Relaxed structures: Li3OCl

Biaxial strain was applied to Li3OCl in the (111) plane. Positive strain is tensile. Indices refer to the conventional cell of the ordered crystal (Pm-3m). The atoms and the rest of the lattice relaxed, so that the only stress is the imposed one.

Li3OCl (Pm-3m), relaxed in PBEsol (VASP):
{"group": "Pm-3m", "cell": {"a": 3.841}, "sites": [["Cl", "1a", 0, 0, 0], ["Li", "3c", 0, 0.5, 0.5], ["O", "1b", 0.5, 0.5, 0.5]]}

Li3OCl (Pm-3m), +0.75% biaxial strain in the (111) plane, relaxed in PBEsol (VASP):
{"group": "R-3m", "cell": {"a": 5.473, "c": 6.633}, "sites": [["Cl", "3a", 0, 0, 0], ["Li", "9e", 0, 0.5, 0], ["O", "3b", 0, 0, 0.5]]}

Li3OCl (Pm-3m), +1.5% biaxial strain in the (111) plane, relaxed in PBEsol (VASP):
{"group": "R-3m", "cell": {"a": 5.514, "c": 6.614}, "sites": [["Cl", "3a", 0, 0, 0], ["Li", "9e", 0, 0.5, 0], ["O", "3b", 0, 0, 0.5]]}

Li3OCl (Pm-3m), +2.25% biaxial strain in the (111) plane, relaxed in PBEsol (VASP):
{"group": "R-3m", "cell": {"a": 5.555, "c": 6.595}, "sites": [["Cl", "3a", 0, 0, 0], ["Li", "9e", 0, 0.5, 0], ["O", "3b", 0, 0, 0.5]]}

Li3OCl (Pm-3m), +2.25% biaxial strain in the (111) plane, other dimensions held, relaxed in PBEsol (VASP):
{"group": "R-3m", "cell": {"a": 5.555, "c": 6.654}, "sites": [["Cl", "3a", 0, 0, 0], ["Li", "9e", 0, 0.5, 0], ["O", "3b", 0, 0, 0.5]]}
